Crystal record: TaNbRu2 (I4/mmm)

The starting structure is that of NbRu (P4/mmm), with 1/2 of the Nb replaced by Ta in one ordered arrangement.

How was it computed?
VASP relaxed the cell in PBEsol, with PBE PAW potentials (Nb_sv, Ru_pv, Ta_pv), a 500 eV cutoff, Gaussian smearing of 0.1 eV. A copy was also relaxed with the machine-learned potential PET-OMat-S.

Computing times, on virtual CPUs of a shared server
Method | k-points | One run
PBEsol (VASP) | 13×13×13 | 4 min on 1 CPU
PET-OMat-S | n/a | under 1 s on 1 CPU
One run is the wall time to compute the 4-atom cell from scratch, at fixed geometry with those k-points, plus any analysis of its bands, orbitals and charges, which differs between methods.

A machine-learned potential finds that this structure, once disturbed, distorts and gains at least 26 meV per atom. The density of states is a broadened average over interpolated bands, and can be 20% or more from the value at the Fermi level itself. The Fermi velocity is from interpolated bands, which at times puts it 10 to 20% too low.

Where are the atoms?
The crystal is tetragonal (I4/mmm). Its primitive cell in POSCAR format:
TaNbRu2
1.0
-2.1393 2.1393 3.3817
2.1393 -2.1393 3.3817
2.1393 2.1393 -3.3817
Nb Ru Ta
1 2 1
Direct
0.5 0.5 0
0.75 0.25 0.5
0.25 0.75 0.5
0 0 0

What is known of its stability?
At 0 K, PET-OMat-S finds it unstable, with imaginary vibration in a supercell of 32 atoms (down to 94i cm⁻¹).

What does the calculation predict?
Property | PBEsol | PET-OMat-S
Formation energy (eV/atom) | −0.234 | −0.229
Volume per atom (Å³) | 15.48 | 16.05
Bulk modulus (GPa) | n/a | 234
Density of states at E_F (states/eV per atom) | 1.06 | n/a
Mean Fermi velocity (10⁵ m/s) | 4.4 | n/a

It has no band gap in PBEsol, and the states at the Fermi level are mainly Ru d, Nb d and Ta d.